Relaxed structures: WMo2S6

In a sheet of WMo2S6, every Mo atom was replaced by V, Sn or Re. Each began in the structure of WMo2S6, and the atoms and the in-plane lattice relaxed within its symmetry.

A sheet of WMo2S6, relaxed in PBE (VASP):
9
Lattice="3.1856 0 0 -1.5928 8.2766 0 0 0 16.1339" pbc="T T F"
S 0 1.841 6.502
S 1.593 4.599 6.501
S 0 7.354 6.504
W 1.593 2.766 8.067
Mo 0 5.519 8.067
Mo 1.593 8.269 8.067
S 0 1.841 9.633
S 1.593 4.599 9.633
S 0 7.354 9.63

A sheet of WV2S6, spin-polarized, relaxed in PBE (VASP):
9
Lattice="3.1817 0 0 -1.5908 8.2792 0 0 0 16.0815" pbc="T T F"
S 0 1.817 6.499
S 1.591 4.639 6.526
S 0 7.345 6.583
V 0 0.022 8.041
W 1.591 2.77 8.041
V 0 5.482 8.041
S 0 7.345 9.498
S 0 1.817 9.582
S 1.591 4.639 9.556

A sheet of WSn2S6, unstable to distortion according to a learned potential, relaxed in PBE (VASP):
9
Lattice="3.4661 0 0 -1.733 9.4621 0 0 0 16.1773" pbc="T T F"
S 0 8.519 6.432
S 1.733 4.962 6.539
S 0 2.287 6.57
Sn 0 0.016 8.089
W 1.733 3.147 8.089
Sn 0 6.304 8.089
S 0 2.287 9.607
S 1.733 4.962 9.638
S 0 8.519 9.745

A sheet of WRe2S6, relaxed in PBE (VASP):
9
Lattice="3.087 0 0 -1.5435 8.631 0 0 0 16.1251" pbc="T T F"
S 0 1.968 6.431
S 1.543 4.749 6.481
S 0 7.623 6.669
Re 0 0.256 8.063
W 1.543 2.893 8.063
Re 0 5.574 8.063
S 0 7.623 9.456
S 1.543 4.749 9.644
S 0 1.968 9.694

A sheet of WV2S6, held on the lattice of WMo2S6, spin-polarized, relaxed in PBE (VASP):
9
Lattice="3.1855 0 0 -1.5927 8.2769 0 0 0 16.1339" pbc="T T F"
S 0 1.816 6.518
S 1.593 4.634 6.554
S 0 7.345 6.616
V 0 0.043 8.067
W 1.593 2.76 8.067
V 0 5.477 8.067
S 0 7.345 9.518
S 0 1.816 9.616
S 1.593 4.634 9.581
